Crystal record: CuAuRe2O8 (I-4)

CuAuRe2O8 was derived from AgAuRe2O8 (I-4; itself made from AgReO4 by substitution) by replacing Ag by Cu.

How was it computed?
The geometry is from PBEsol (420 eV cutoff) under symmetry constraints. Values from the machine-learned potential MACE-MPA-0+D3(BJ) and r2SCAN follow a separate relaxation.

Computing times, on virtual CPUs of a shared Intel Xeon (Granite Rapids) server
Method | k-points | One run
PBEsol | 6×6×6 | 2.2 min on 1 CPU
r2SCAN | 6×6×6 | 2 min on 1 CPU
MACE-MPA-0+D3(BJ) | n/a | under 1 s on 1 CPU
One run is the wall time to compute the 12-atom cell from scratch, at fixed geometry with those k-points, plus any analysis of its bands, orbitals and charges, which differs between methods.

A machine-learned potential finds that this structure, once disturbed, distorts and gains at least 96 meV per atom. Spin-orbit coupling is left out of the properties listed below, though the crystal holds Re.

Where are the atoms?
The crystal is tetragonal (I-4). Its primitive cell in extended XYZ format, in Å:
12
Lattice="-2.7814 2.7814 5.0663 2.7814 -2.7814 5.0663 2.7814 2.7814 -5.0663" pbc="T T T"
O 2.13 1.519 4.055
O 1.459 0.502 6.554
O 1.322 2.279 1.488
O 0.651 1.263 -1.011
O -0.502 1.459 3.578
O 4.3 0.651 1.011
O -1.519 2.13 6.077
O 3.284 1.322 -1.488
Cu 0 0 5.066
Re 0 0 0
Re 0 2.781 2.533
Au 2.781 0 2.533

Re has 4 O at 1.74 to 1.76 Å; Cu has 8 O at 2.14 to 2.80 Å; Au has 4 O at 2.25 Å.

What is known of its stability?
At 0 K, MACE-MPA-0+D3(BJ) finds a vibration that is very soft or unstable.

What does the calculation predict?
Property | PBEsol | MACE-MPA-0+D3(BJ) | r2SCAN
Band gap (eV) | 0.78 | n/a | 0.85
Formation energy (eV/atom) | −1.089 | −1.240 | −1.208
Volume per atom (Å³) | 13.06 | 14.30 | 13.18
Harmonic-mean electron mass (m_e) | 0.951 | n/a | 1.181

In PBEsol the gap is direct; the valence edge is mainly Cu d; the conduction edge is mainly Re d and Au s.